Relaxed structures: LiNbO3

A uniaxial stress strained LiNbO3 along [010]. Positive strain is tensile. Indices refer to the conventional cell of the ordered crystal (P21/c). The atoms and the rest of the lattice relaxed, so that the only stress is the imposed one.

LiNbO3 (P21/c), relaxed in PBEsol (Quantum ESPRESSO):
{"group": "P2_1/c", "cell": {"a": 6.196, "b": 8.191, "c": 9.421, "beta": 90.12}, "sites": [["Li", "4e", 0.2256, 0.6165, 0.23], ["Li", "4e", 0.4818, 0.6842, 0.9811], ["Nb", "4e", 0.0007, 0.1969, 0.9987], ["Nb", "4e", 0.2613, 0.0004, 0.2424], ["O", "4e", 0.0627, 0.0121, 0.8695], ["O", "4e", 0.0694, 0.1331, 0.3746], ["O", "4e", 0.1782, 0.6912, 0.8656], ["O", "4e", 0.2707, 0.1857, 0.1039], ["O", "4e", 0.2995, 0.6606, 0.5979], ["O", "4e", 0.49, 0.5302, 0.16]]}

LiNbO3 (P21/c), -3% uniaxial strain along [010], relaxed in PBEsol (Quantum ESPRESSO):
{"group": "P2_1/c", "cell": {"a": 6.302, "b": 7.945, "c": 9.481, "beta": 90.01}, "sites": [["Li", "4e", 0.2281, 0.6079, 0.7693], ["Li", "4e", 0.4831, 0.6857, 0.0204], ["Nb", "4e", 0.0055, 0.7013, 0.5004], ["Nb", "4e", 0.2596, 0.004, 0.7591], ["O", "4e", 0.0583, 0.1255, 0.6256], ["O", "4e", 0.0606, 0.0156, 0.1295], ["O", "4e", 0.1888, 0.6954, 0.1371], ["O", "4e", 0.2597, 0.1974, 0.8943], ["O", "4e", 0.3009, 0.6573, 0.4049], ["O", "4e", 0.4968, 0.537, 0.8382]]}

LiNbO3 (P21/c), -1.5% uniaxial strain along [010], relaxed in PBEsol (Quantum ESPRESSO):
{"group": "P2_1/c", "cell": {"a": 6.25, "b": 8.068, "c": 9.451, "beta": 90.03}, "sites": [["Li", "4e", 0.2266, 0.6126, 0.2302], ["Li", "4e", 0.4822, 0.6847, 0.9801], ["Nb", "4e", 0.0022, 0.699, 0.5005], ["Nb", "4e", 0.2607, 0.002, 0.2415], ["O", "4e", 0.0616, 0.0138, 0.87], ["O", "4e", 0.0641, 0.1294, 0.3745], ["O", "4e", 0.1832, 0.6932, 0.8642], ["O", "4e", 0.2655, 0.1913, 0.1047], ["O", "4e", 0.3001, 0.6593, 0.5965], ["O", "4e", 0.4932, 0.5331, 0.161]]}

LiNbO3 (P21/c), +1.5% uniaxial strain along [010], relaxed in PBEsol (Quantum ESPRESSO):
{"group": "P2_1/c", "cell": {"a": 6.143, "b": 8.314, "c": 9.39, "beta": 90.23}, "sites": [["Li", "4e", 0.2251, 0.6197, 0.23], ["Li", "4e", 0.4817, 0.6841, 0.9819], ["Nb", "4e", 0.0031, 0.195, 0.9979], ["Nb", "4e", 0.2614, 0.5012, 0.7434], ["O", "4e", 0.0639, 0.0108, 0.8692], ["O", "4e", 0.0738, 0.1364, 0.3748], ["O", "4e", 0.1743, 0.6897, 0.8669], ["O", "4e", 0.275, 0.1808, 0.1037], ["O", "4e", 0.2994, 0.6612, 0.5991], ["O", "4e", 0.4873, 0.528, 0.1588]]}

LiNbO3 (P21/c), +3% uniaxial strain along [010], relaxed in PBEsol (Quantum ESPRESSO):
{"group": "P2_1/c", "cell": {"a": 6.091, "b": 8.437, "c": 9.358, "beta": 90.34}, "sites": [["Li", "4e", 0.2252, 0.6223, 0.2301], ["Li", "4e", 0.4818, 0.6843, 0.9825], ["Nb", "4e", 0.0054, 0.1933, 0.9971], ["Nb", "4e", 0.2611, 0.5028, 0.7446], ["O", "4e", 0.0651, 0.0098, 0.8688], ["O", "4e", 0.0773, 0.1394, 0.375], ["O", "4e", 0.1713, 0.6888, 0.8682], ["O", "4e", 0.2785, 0.1765, 0.1036], ["O", "4e", 0.2997, 0.6612, 0.6002], ["O", "4e", 0.485, 0.5264, 0.1577]]}

LiNbO3 (P21/c), +3% uniaxial strain along [010], other dimensions held, relaxed in PBEsol (Quantum ESPRESSO):
{"group": "P2_1/c", "cell": {"a": 6.196, "b": 8.437, "c": 9.421, "beta": 90.12}, "sites": [["Li", "4e", 0.2271, 0.6211, 0.2308], ["Li", "4e", 0.4811, 0.6882, 0.9837], ["Nb", "4e", 0.004, 0.1935, 0.997], ["Nb", "4e", 0.2567, 0.5018, 0.7447], ["O", "4e", 0.0644, 0.0099, 0.8694], ["O", "4e", 0.0739, 0.1396, 0.3742], ["O", "4e", 0.1719, 0.6883, 0.8691], ["O", "4e", 0.272, 0.1775, 0.1027], ["O", "4e", 0.2956, 0.66, 0.6007], ["O", "4e", 0.4923, 0.5305, 0.161]]}
